Relaxed structures: IrCo2Ga3

One point defect at a time was put into IrCo2Ga3: Ga vacancy (next to 8 Co and 6 Ga); Ir vacancy. The perfect cell has 24 atoms. Its lattice was held, and the atoms relaxed.

A neutral Ga vacancy (next to 8 Co and 6 Ga) in IrCo2Ga3 (P4/mmm), 24-atom cell, spin-polarized, relaxed in PBEsol:
{"group": "I4/mmm", "cell": {"a": 5.848, "c": 17.202}, "sites": [["Co", "16m", 0.2488, 0.2488, 0.0791], ["Ga", "2a", 0, 0, 0], ["Ga", "4c", 0, 0.5, 0], ["Ga", "4e", 0, 0, 0.1585], ["Ga", "4e", 0, 0, 0.347], ["Ga", "8g", 0, 0.5, 0.1585], ["Ir", "8f", 0.25, 0.25, 0.25]]}

A neutral Ir vacancy in IrCo2Ga3 (P4/mmm), 24-atom cell, spin-polarized, relaxed in PBEsol:
{"group": "I4/mmm", "cell": {"a": 5.848, "c": 17.202}, "sites": [["Co", "4e", 0, 0, 0.1724], ["Co", "4e", 0, 0, 0.3318], ["Co", "8g", 0, 0.5, 0.1684], ["Ga", "8f", 0.25, 0.25, 0.25], ["Ga", "16m", 0.2428, 0.2428, 0.0893], ["Ir", "2b", 0, 0, 0.5], ["Ir", "4c", 0, 0.5, 0]]}
